Relaxed structures: PtWSe4

Hydrostatic pressure was applied to PtWSe4. The atoms and the lattice relaxed at each pressure.

PtWSe4 (P2/m), at 1 GPa, relaxed in rev-vdW-DF2 (VASP):
{"group": "P2/m", "cell": {"a": 5.456, "b": 3.533, "c": 6.564, "beta": 91.8}, "sites": [["Pt", "1f", 0, 0.5, 0.5], ["Se", "2m", 0.2541, 0, 0.3282], ["Se", "2n", 0.266, 0.5, 0.8324], ["W", "1a", 0, 0, 0]]}

PtWSe4 (P2/m), at 2 GPa, relaxed in rev-vdW-DF2 (VASP):
{"group": "P2/m", "cell": {"a": 5.383, "b": 3.519, "c": 6.555, "beta": 91.82}, "sites": [["Pt", "1f", 0, 0.5, 0.5], ["Se", "2m", 0.2575, 0, 0.328], ["Se", "2n", 0.2696, 0.5, 0.8324], ["W", "1a", 0, 0, 0]]}

PtWSe4 (P2/m), at 4 GPa, relaxed in rev-vdW-DF2 (VASP):
{"group": "P2/m", "cell": {"a": 5.278, "b": 3.493, "c": 6.536, "beta": 91.89}, "sites": [["Pt", "1f", 0, 0.5, 0.5], ["Se", "2m", 0.2626, 0, 0.3278], ["Se", "2n", 0.2751, 0.5, 0.8323], ["W", "1a", 0, 0, 0]]}
